Monoclinic Bi4Sb4Se6TeS5 from first principles

Bi4Sb4Se6TeS5 was modelled from Bi2Sb2Se3Te3 (R3m) by replacing 83.3% of the Te by S in an ordered pattern.

Method
The geometry is from PBE+D3(BJ) (VASP, 450 eV cutoff) under symmetry constraints. Single-point runs followed with the hybrid HSE06@PBE (GPAW).

Computing times, on virtual CPUs of a shared server
Method | k-points | One run
PBE+D3(BJ) (VASP) | 5×3×1 | not given
r2SCAN+D3(BJ) (GPAW) | 5×3×1 | 29 min on 8 CPUs
HSE06@PBE (GPAW) | 3×2×1 | 3.7 min on 6 CPUs
One run is the wall time to compute the 20-atom cell from scratch, at fixed geometry with those k-points, plus any analysis of its bands, orbitals and charges, which differs between methods.

Spin-orbit coupling is left out of the properties listed below, though the crystal holds Bi and Te. The formation energy's elemental references include the S8 molecule.

Structure
The crystal is monoclinic (Pm). Its primitive cell in POSCAR format:
Bi4Sb4Se6TeS5
1.0
3.4985 2.0199 0
3.4982 -6.059 0.006
-1.1741 2.0337 -18.8207
Se Sb S Te Bi
6 4 5 1 4
Direct
0 0.0034 0.0103
0.5 0.5003 0.008
0.5 0.9999 0.5034
0 0.504 0.5039
0 0.1049 0.3115
0.5 0.6033 0.3108
0 0.7005 0.1073
0.5 0.2015 0.1065
0 0.1995 0.6013
0.5 0.7037 0.6014
0.5 0.1061 0.8258
0.5 0.8902 0.1791
0 0.3946 0.1784
0 0.897 0.6737
0.5 0.3878 0.6733
0 0.6011 0.8032
0 0.7998 0.3976
0.5 0.3015 0.3978
0 0.2951 0.9035
0.5 0.8058 0.903

Properties
Method | Band gap (eV) | Formation energy (eV/atom) | Volume per atom (Å³)
PBE+D3(BJ) | 0.34 | −0.329 | 26.59
HSE06@PBE | 0.59 | n/a | n/a

In PBE+D3(BJ) the gap is direct in this ordered cell.

Stability
At 0 K, the machine-learned potential PET-MAD-S 1.6+D3(BJ) finds no imaginary vibration in a supercell of 40 atoms. Its PBE+D3(BJ) energy of mixing from Bi2Sb2Se3Te3 and Bi2Sb2Se3S3 in the R3m structure is +6 meV/atom.